Relaxed structures: K2MgGeS4

Films of K2MgGeS4 with (100) faces were cut to different thicknesses. Each has the bulk's composition, and bare surfaces. Indices refer to the conventional cell of the ordered crystal (I-42m). The in-plane lattice was held at the bulk's, and all atoms relaxed.

K2MgGeS4 (I-42m), relaxed in HSE06 (VASP):
{"group": "I-42m", "cell": {"a": 7.79, "c": 6.412}, "sites": [["Ge", "2b", 0, 0, 0.5], ["K", "4c", 0, 0.5, 0], ["Mg", "2a", 0, 0, 0], ["S", "8i", 0.1564, 0.1564, 0.721]]}

K2MgGeS4 (I-42m), relaxed in PBEsol (Quantum ESPRESSO):
{"group": "I-42m", "cell": {"a": 7.613, "c": 6.372}, "sites": [["Ge", "2b", 0, 0, 0.5], ["K", "4c", 0, 0.5, 0], ["Mg", "2a", 0, 0, 0], ["S", "8i", 0.1616, 0.1616, 0.722]]}

The (100) surface of K2MgGeS4 (I-42m), 3.8 Å film, relaxed in HSE06 (VASP):
8
Lattice="7.7905 0 0 0 6.4118 0 0 0 15.4585" pbc="T T F"
S 2.573 1.432 6.623
S 5.218 4.98 6.623
K 0 0 7.729
Ge 3.895 0 7.729
K 0 3.206 7.729
Mg 3.895 3.206 7.729
S 5.218 1.432 8.836
S 2.573 4.98 8.836

The (100) surface of K2MgGeS4 (I-42m), 3.8 Å film, relaxed in PBEsol (Quantum ESPRESSO):
8
Lattice="7.6125 0 0 0 6.3719 0 0 0 15.4585" pbc="T T F"
S 2.487 1.43 6.601
S 5.125 4.942 6.601
K 0 0 7.729
Ge 3.806 0 7.729
K 0 3.186 7.729
Mg 3.806 3.186 7.729
S 5.125 1.43 8.858
S 2.487 4.942 8.858

The (100) surface of K2MgGeS4 (I-42m), 3.8 Å film, relaxed in r2SCAN (VASP):
8
Lattice="7.7354 0 0 0 6.3879 0 0 0 15.4585" pbc="T T F"
S 2.547 1.432 6.61
S 5.188 4.956 6.61
K 0 0 7.729
Ge 3.868 0 7.729
K 0 3.194 7.729
Mg 3.868 3.194 7.729
S 5.188 1.432 8.848
S 2.547 4.956 8.848

The (100) surface of K2MgGeS4 (I-42m), 7.6 Å film, relaxed in HSE06 (VASP):
16
Lattice="7.7905 0 0 0 6.4118 0 0 0 19.2748" pbc="T T F"
S 2.562 1.387 6.412
S 5.229 5.025 6.412
Mg 3.895 3.206 7.423
Ge 3.895 0 7.514
K 0 0 7.946
K 0 3.206 7.929
S 5.1 1.459 8.738
S 2.691 4.953 8.738
S 1.205 1.747 10.537
S 6.586 4.665 10.537
K 3.895 0 11.346
K 3.895 3.206 11.329
Ge 0 3.206 11.761
Mg 0 0 11.852
S 6.457 1.819 12.863
S 1.333 4.593 12.863

The (100) surface of K2MgGeS4 (I-42m), 7.6 Å film, relaxed in PBEsol (Quantum ESPRESSO):
16
Lattice="7.6125 0 0 0 6.3719 0 0 0 19.2748" pbc="T T F"
S 2.485 1.388 6.466
S 5.128 4.984 6.466
Mg 3.806 3.186 7.524
Ge 3.806 0 7.599
K 0 0 7.95
K 0 3.186 7.889
S 5.024 1.452 8.836
S 2.588 4.92 8.836
S 1.218 1.734 10.439
S 6.394 4.638 10.439
K 3.806 3.186 11.325
K 3.806 0 11.386
Ge 0 3.186 11.676
Mg 0 0 11.751
S 6.291 1.798 12.809
S 1.321 4.574 12.809

The (100) surface of K2MgGeS4 (I-42m), 7.6 Å film, relaxed in r2SCAN (VASP):
16
Lattice="7.7354 0 0 0 6.3879 0 0 0 19.2748" pbc="T T F"
S 2.538 1.385 6.432
S 5.197 5.003 6.432
Mg 3.868 3.194 7.464
Ge 3.868 0 7.55
K 0 0 7.946
K 0 3.194 7.891
S 5.078 1.459 8.781
S 2.657 4.929 8.781
S 1.21 1.735 10.494
S 6.525 4.653 10.494
K 3.868 3.194 11.328
K 3.868 0 11.384
Ge 0 3.194 11.725
Mg 0 0 11.811
S 6.406 1.809 12.843
S 1.329 4.579 12.843

The (100) surface of K2MgGeS4 (I-42m), 11.4 Å film, relaxed in HSE06 (VASP):
24
Lattice="7.7905 0 0 0 6.4118 0 0 0 23.0911" pbc="T T F"
S 2.602 1.403 6.435
S 5.189 5.009 6.435
Mg 3.895 3.206 7.533
Ge 3.895 0 7.571
K 0 3.206 7.733
K 0 0 7.776
S 5.123 1.437 8.793
S 2.667 4.975 8.793
S 1.223 1.788 10.337
S 6.567 4.624 10.337
Mg 0 0 11.546
K 3.895 0 11.546
Ge 0 3.206 11.546
K 3.895 3.206 11.546
S 6.567 1.788 12.754
S 1.223 4.624 12.754
S 2.667 1.437 14.298
S 5.123 4.975 14.298
K 0 0 15.315
K 0 3.206 15.358
Ge 3.895 0 15.52
Mg 3.895 3.206 15.558
S 5.189 1.403 16.656
S 2.602 5.009 16.656

The (100) surface of K2MgGeS4 (I-42m), 11.4 Å film, relaxed in PBEsol (Quantum ESPRESSO):
24
Lattice="7.6125 0 0 0 6.3719 0 0 0 23.0911" pbc="T T F"
S 2.526 1.405 6.521
S 5.087 4.967 6.521
Ge 3.806 0 7.682
Mg 3.806 3.186 7.662
K 0 0 7.835
K 0 3.186 7.784
S 5.051 1.43 8.916
S 2.561 4.942 8.916
S 1.232 1.772 10.319
S 6.381 4.6 10.319
Mg 0 0 11.546
K 3.806 0 11.546
Ge 0 3.186 11.546
K 3.806 3.186 11.546
S 6.381 1.772 12.772
S 1.232 4.6 12.772
S 2.561 1.43 14.175
S 5.051 4.942 14.175
K 0 0 15.256
K 0 3.186 15.307
Ge 3.806 0 15.409
Mg 3.806 3.186 15.429
S 5.087 1.405 16.57
S 2.526 4.967 16.57

The (100) surface of K2MgGeS4 (I-42m), 11.4 Å film, relaxed in r2SCAN (VASP):
24
Lattice="7.7354 0 0 0 6.3879 0 0 0 23.0911" pbc="T T F"
S 2.578 1.401 6.462
S 5.158 4.986 6.462
Ge 3.868 0 7.612
Mg 3.868 3.194 7.575
K 0 3.194 7.734
K 0 0 7.799
S 5.102 1.438 8.839
S 2.634 4.949 8.839
S 1.227 1.775 10.328
S 6.508 4.612 10.328
Mg 0 0 11.546
K 3.868 0 11.546
Ge 0 3.194 11.546
K 3.868 3.194 11.546
S 6.508 1.775 12.763
S 1.227 4.612 12.763
S 2.634 1.438 14.252
S 5.102 4.949 14.252
K 0 0 15.292
K 0 3.194 15.357
Ge 3.868 0 15.479
Mg 3.868 3.194 15.516
S 5.158 1.401 16.63
S 2.578 4.986 16.63
